Relaxed structures: NaBiH6

Biaxial strain was applied to NaBiH6 in the (0001) plane. Positive strain is tensile. The atoms and the rest of the lattice relaxed, so that the only stress is the imposed one.

NaBiH6 (R-3), relaxed in PBE (Quantum ESPRESSO) (doubtful):
{"group": "R-3", "cell": {"a": 5.081, "c": 14.933}, "sites": [["Bi", "3a", 0, 0, 0], ["H", "18f", 0.0162, 0.3164, 0.9265], ["Na", "3b", 0, 0, 0.5]]}

NaBiH6 (R-3), -1.5% biaxial strain in the (0001) plane, relaxed in PBE (Quantum ESPRESSO) (doubtful):
{"group": "R-3", "cell": {"a": 5.008, "c": 15.122}, "sites": [["Bi", "3a", 0, 0, 0], ["H", "18f", 0.0109, 0.6478, 0.5942], ["Na", "3b", 0, 0, 0.5]]}

NaBiH6 (R-3), -0.75% biaxial strain in the (0001) plane, relaxed in PBE (Quantum ESPRESSO) (doubtful):
{"group": "R-3", "cell": {"a": 5.047, "c": 15.013}, "sites": [["Bi", "3a", 0, 0, 0], ["H", "18f", 0.0139, 0.6488, 0.5936], ["Na", "3b", 0, 0, 0.5]]}

NaBiH6 (R-3), +0.75% biaxial strain in the (0001) plane, relaxed in PBE (Quantum ESPRESSO) (doubtful):
{"group": "R-3", "cell": {"a": 5.123, "c": 14.832}, "sites": [["Bi", "3a", 0, 0, 0], ["H", "18f", 0.0142, 0.7014, 0.926], ["Na", "3b", 0, 0, 0.5]]}

NaBiH6 (R-3), +1.5% biaxial strain in the (0001) plane, relaxed in PBE (Quantum ESPRESSO) (doubtful):
{"group": "R-3", "cell": {"a": 5.161, "c": 14.744}, "sites": [["Bi", "3a", 0, 0, 0], ["H", "18f", 0.0122, 0.7028, 0.9255], ["Na", "3b", 0, 0, 0.5]]}

NaBiH6 (R-3), +1.5% biaxial strain in the (0001) plane, other dimensions held, relaxed in PBE (Quantum ESPRESSO) (doubtful):
{"group": "R-3", "cell": {"a": 5.161, "c": 14.925}, "sites": [["Bi", "3a", 0, 0, 0], ["H", "18f", 0.0082, 0.7007, 0.9264], ["Na", "3b", 0, 0, 0.5]]}
